Relaxed structures: Na2CoNiO4

Biaxial strain was applied to Na2CoNiO4 in the (0001) plane. Positive strain is tensile. The atoms and the rest of the lattice relaxed, so that the only stress is the imposed one.

Na2CoNiO4 (P-3m1), spin-polarized, unstable to distortion according to a learned potential, relaxed in PBEsol (VASP):
{"group": "P-3m1", "cell": {"a": 2.914, "c": 10.386}, "sites": [["Co", "1b", 0, 0, 0.5], ["Na", "2d", "1/3", "2/3", 0.7482], ["Ni", "1a", 0, 0, 0], ["O", "2d", "1/3", "2/3", 0.0959], ["O", "2d", "1/3", "2/3", 0.4086]]}

Na2CoNiO4 (P-3m1), -1.6% biaxial strain in the (0001) plane, spin-polarized, relaxed in PBEsol (VASP):
{"group": "P-3m1", "cell": {"a": 2.868, "c": 10.497}, "sites": [["Co", "1b", 0, 0, 0.5], ["Na", "2d", "1/3", "2/3", 0.7479], ["Ni", "1a", 0, 0, 0], ["O", "2d", "1/3", "2/3", 0.097], ["O", "2d", "1/3", "2/3", 0.4078]]}

Na2CoNiO4 (P-3m1), -0.8% biaxial strain in the (0001) plane, spin-polarized, relaxed in PBEsol (VASP):
{"group": "P-3m1", "cell": {"a": 2.891, "c": 10.441}, "sites": [["Co", "1b", 0, 0, 0.5], ["Na", "2d", "1/3", "2/3", 0.748], ["Ni", "1a", 0, 0, 0], ["O", "2d", "1/3", "2/3", 0.0964], ["O", "2d", "1/3", "2/3", 0.4082]]}

Na2CoNiO4 (P-3m1), +0.8% biaxial strain in the (0001) plane, spin-polarized, relaxed in PBEsol (VASP):
{"group": "P-3m1", "cell": {"a": 2.938, "c": 10.332}, "sites": [["Co", "1b", 0, 0, 0.5], ["Na", "2d", "1/3", "2/3", 0.7484], ["Ni", "1a", 0, 0, 0], ["O", "2d", "1/3", "2/3", 0.0953], ["O", "2d", "1/3", "2/3", 0.4091]]}

Na2CoNiO4 (P-3m1), +1.6% biaxial strain in the (0001) plane, spin-polarized, relaxed in PBEsol (VASP):
{"group": "P-3m1", "cell": {"a": 2.961, "c": 10.279}, "sites": [["Co", "1b", 0, 0, 0.5], ["Na", "2d", "1/3", "2/3", 0.7485], ["Ni", "1a", 0, 0, 0], ["O", "2d", "1/3", "2/3", 0.0948], ["O", "2d", "1/3", "2/3", 0.4095]]}

Na2CoNiO4 (P-3m1), +1.6% biaxial strain in the (0001) plane, other dimensions held, spin-polarized, relaxed in PBEsol (VASP):
{"group": "P-3m1", "cell": {"a": 2.961, "c": 10.386}, "sites": [["Co", "1b", 0, 0, 0.5], ["Na", "2d", "1/3", "2/3", 0.7486], ["Ni", "1a", 0, 0, 0], ["O", "2d", "1/3", "2/3", 0.0944], ["O", "2d", "1/3", "2/3", 0.41]]}
